Relaxed structures: Ga4NPAs2

In Ga4NPAs2, every Ga atom was replaced by B, Al or In. Each began in the structure of Ga4NPAs2, and the atoms and the lattice relaxed within its symmetry.

Ga4NPAs2 (P-42m), relaxed in PBEsol (VASP):
{"group": "P-42m", "cell": {"a": 5.305, "c": 5.332}, "sites": [["As", "2e", 0, 0.5, 0], ["Ga", "4n", 0.2265, 0.2265, 0.2821], ["N", "1c", 0, 0, 0.5], ["P", "1b", 0.5, 0.5, 0.5]]}

Al4NPAs2 (P-42m), held on the lattice of Ga4NPAs2, relaxed in PBEsol (VASP):
{"group": "P-42m", "cell": {"a": 5.305, "c": 5.333}, "sites": [["Al", "4n", 0.2216, 0.2216, 0.2866], ["As", "2e", 0, 0.5, 0], ["N", "1c", 0, 0, 0.5], ["P", "1b", 0.5, 0.5, 0.5]]}
